Relaxed structures: PtPd14Bi

One point defect at a time was put into PtPd14Bi: Pd vacancy (site 2 of 7); Pd vacancy (site 5 of 7); Pt-on-Pd antisite (site 7 of 7). The perfect cell has 32 atoms. Its lattice was held, and the atoms relaxed.

PtPd14Bi (Amm2), relaxed in r2SCAN:
{"group": "Amm2", "cell": {"a": 9.131, "b": 5.666, "c": 9.593}, "sites": [["Bi", "2b", 0.5, 0, 0.1624], ["Pd", "2a", 0, 0, 0.0025], ["Pd", "2a", 0, 0, 0.5032], ["Pd", "4c", 0.245, 0, 0.3326], ["Pd", "4c", 0.2487, 0, 0.8317], ["Pd", "4d", 0, 0.249, 0.7535], ["Pd", "4e", 0.5, 0.2493, 0.4122], ["Pd", "8f", 0.2463, 0.2475, 0.5813], ["Pt", "2b", 0.5, 0, 0.6632]]}

PtPd14Bi (Amm2), relaxed in PBEsol:
{"group": "Amm2", "cell": {"a": 9.062, "b": 5.597, "c": 9.546}, "sites": [["Bi", "2b", 0.5, 0, 0.1643], ["Pd", "2a", 0, 0, 0.0006], ["Pd", "2a", 0, 0, 0.5011], ["Pd", "4c", 0.245, 0, 0.3329], ["Pd", "4c", 0.249, 0, 0.8318], ["Pd", "4d", 0, 0.249, 0.7515], ["Pd", "4e", 0.5, 0.2495, 0.4141], ["Pd", "8f", 0.2458, 0.2473, 0.5813], ["Pt", "2b", 0.5, 0, 0.6647]]}

A neutral Pd vacancy (site 2 of 7) in PtPd14Bi (Amm2), 32-atom cell, relaxed in r2SCAN:
{"group": "Pmm2", "cell": {"a": 5.666, "b": 9.131, "c": 9.593}, "sites": [["Bi", "1b", 0, 0.5, 0.1642], ["Bi", "1d", 0.5, 0.5, 0.6608], ["Pd", "1a", 0, 0, 0.0022], ["Pd", "1c", 0.5, 0, 0.0021], ["Pd", "1c", 0.5, 0, 0.5012], ["Pd", "2e", 0.2464, 0, 0.7492], ["Pd", "2e", 0.2501, 0, 0.2569], ["Pd", "2f", 0.2483, 0.5, 0.4129], ["Pd", "2f", 0.251, 0.5, 0.9123], ["Pd", "2g", 0, 0.2382, 0.3366], ["Pd", "2g", 0, 0.2477, 0.8313], ["Pd", "2h", 0.5, 0.2442, 0.8306], ["Pd", "2h", 0.5, 0.2481, 0.3328], ["Pd", "4i", 0.2438, 0.2398, 0.5798], ["Pd", "4i", 0.2517, 0.246, 0.0826], ["Pt", "1b", 0, 0.5, 0.6634], ["Pt", "1d", 0.5, 0.5, 0.1632]]}

A neutral Pd vacancy (site 2 of 7) in PtPd14Bi (Amm2), 32-atom cell, relaxed in PBEsol:
{"group": "Pmm2", "cell": {"a": 5.597, "b": 9.062, "c": 9.546}, "sites": [["Bi", "1b", 0, 0.5, 0.166], ["Bi", "1d", 0.5, 0.5, 0.6624], ["Pd", "1a", 0, 0, 0.0005], ["Pd", "1c", 0.5, 0, 0.0006], ["Pd", "1c", 0.5, 0, 0.4997], ["Pd", "2e", 0.2469, 0, 0.748], ["Pd", "2e", 0.2502, 0, 0.2547], ["Pd", "2f", 0.2487, 0.5, 0.4144], ["Pd", "2f", 0.2508, 0.5, 0.914], ["Pd", "2g", 0, 0.2382, 0.3367], ["Pd", "2g", 0, 0.248, 0.8312], ["Pd", "2h", 0.5, 0.2442, 0.831], ["Pd", "2h", 0.5, 0.2481, 0.3328], ["Pd", "4i", 0.2438, 0.2395, 0.5797], ["Pd", "4i", 0.2519, 0.2456, 0.0824], ["Pt", "1b", 0, 0.5, 0.6644], ["Pt", "1d", 0.5, 0.5, 0.1646]]}

A neutral Pd vacancy (site 5 of 7) in PtPd14Bi (Amm2), 32-atom cell, relaxed in r2SCAN:
31
Lattice="0 -5.6662 0 9.1305 0 0 0 0 9.5926" pbc="T T T"
Pd 0 -5.65 0.064
Pd 0 -2.831 0.059
Pd 2.207 -4.23 0.807
Pd 6.924 -4.23 0.807
Pd 2.247 -1.423 0.793
Pd 6.883 -1.423 0.793
Pt 4.565 -2.853 1.569
Bi 4.565 -0.006 1.569
Pd 0 -1.426 2.424
Pd 2.184 -5.644 3.174
Pd 6.946 -5.644 3.174
Pd 2.23 -2.852 3.164
Pd 6.901 -2.852 3.164
Pd 4.565 -4.265 3.955
Pd 4.565 -1.425 3.957
Pd 0 -5.647 4.791
Pd 0 -2.844 4.769
Pd 2.245 -4.26 5.572
Pd 6.885 -4.26 5.572
Pd 2.233 -1.402 5.561
Pd 6.897 -1.402 5.561
Bi 4.565 -2.839 6.361
Pt 4.565 -0.011 6.366
Pd 0 -4.249 7.224
Pd 0 -1.405 7.219
Pd 2.263 -5.664 7.99
Pd 6.868 -5.664 7.99
Pd 2.231 -2.832 7.999
Pd 6.899 -2.832 7.999
Pd 4.565 -4.256 8.755
Pd 4.565 -1.428 8.758

A neutral Pd vacancy (site 5 of 7) in PtPd14Bi (Amm2), 32-atom cell, relaxed in PBEsol:
31
Lattice="0 -5.5968 0 9.0623 0 0 0 0 9.5458" pbc="T T T"
Pd 0 -5.587 0.042
Pd 0 -2.799 0.04
Pd 2.186 -4.179 0.802
Pd 6.876 -4.179 0.802
Pd 2.224 -1.407 0.789
Pd 6.839 -1.407 0.789
Pt 4.531 -2.81 1.572
Bi 4.531 -0.001 1.575
Pd 0 -1.414 2.399
Pd 2.218 -2.816 3.15
Pd 6.844 -2.816 3.15
Pd 2.17 -5.579 3.161
Pd 6.892 -5.579 3.161
Pd 4.531 -4.209 3.949
Pd 4.531 -1.406 3.953
Pd 0 -2.809 4.737
Pd 0 -5.581 4.753
Pd 2.223 -4.209 5.543
Pd 6.839 -4.209 5.543
Pd 2.215 -1.384 5.534
Pd 6.847 -1.384 5.534
Bi 4.531 -2.802 6.344
Pt 4.531 -0.007 6.346
Pd 0 -4.2 7.171
Pd 0 -1.39 7.167
Pd 2.249 -5.594 7.951
Pd 6.813 -5.594 7.951
Pd 2.214 -2.797 7.962
Pd 6.848 -2.797 7.962
Pd 4.531 -4.2 8.727
Pd 4.531 -1.406 8.729

A neutral Pt-on-Pd antisite (site 7 of 7) in PtPd14Bi (Amm2), 32-atom cell, relaxed in r2SCAN:
32
Lattice="0 -5.6662 0 9.1305 0 0 0 0 9.5926" pbc="T T T"
Pd 9.13 -5.66 0.023
Pd 0.005 -2.826 0.03
Pd 2.247 -4.229 0.781
Pd 6.884 -4.235 0.78
Pd 2.254 -1.425 0.781
Pd 6.882 -1.431 0.78
Pt 4.566 -2.843 1.565
Bi 4.567 -0.01 1.56
Pd 0 -4.238 2.427
Pd 9.128 -1.417 2.423
Pd 2.238 -5.666 3.193
Pd 2.272 -2.828 3.187
Pd 6.861 -2.834 3.184
Pd 6.893 -0.004 3.188
Pd 4.573 -4.262 3.953
Pd 4.56 -1.425 3.959
Pd 9.127 -5.654 4.821
Pd 0.003 -2.815 4.821
Pd 2.249 -4.252 5.578
Pd 6.886 -4.269 5.575
Pt 2.229 -1.387 5.575
Pd 6.877 -1.403 5.574
Bi 4.586 -2.862 6.363
Pt 4.55 -0.031 6.358
Pd 9.126 -4.246 7.233
Pd 9.129 -1.4 7.222
Pd 2.269 -5.663 7.979
Pd 2.24 -2.823 7.982
Pd 6.9 -2.833 7.991
Pd 6.855 0 7.975
Pd 4.564 -4.259 8.755
Pd 4.572 -1.433 8.753

A neutral Pt-on-Pd antisite (site 7 of 7) in PtPd14Bi (Amm2), 32-atom cell, relaxed in PBEsol:
32
Lattice="0 -5.5968 0 9.0623 0 0 0 0 9.5458" pbc="T T T"
Pd 9.061 -5.592 0.004
Pd 0.005 -2.793 0.011
Pd 2.227 -4.177 0.776
Pd 6.836 -4.182 0.776
Pd 2.232 -1.41 0.776
Pd 6.835 -1.414 0.776
Pt 4.532 -2.806 1.573
Bi 4.532 -0.008 1.571
Pd -0.001 -4.187 2.397
Pd 9.059 -1.4 2.393
Pd 2.22 -5.595 3.179
Pd 2.256 -2.793 3.17
Pd 6.806 -2.799 3.168
Pd 6.84 -0.003 3.176
Pd 4.537 -4.206 3.952
Pd 4.524 -1.406 3.96
Pd 9.058 -5.587 4.778
Pd 0.001 -2.786 4.778
Pd 2.228 -4.201 5.55
Pd 6.838 -4.217 5.548
Pt 2.209 -1.371 5.546
Pd 6.83 -1.384 5.547
Pt 4.52 -0.025 6.343
Bi 4.554 -2.824 6.35
Pd 9.059 -4.196 7.178
Pd 9.061 -1.386 7.169
Pd 2.255 -5.595 7.941
Pd 2.225 -2.79 7.946
Pd 6.803 0 7.938
Pd 6.849 -2.799 7.955
Pd 4.531 -4.206 8.731
Pd 4.537 -1.412 8.729
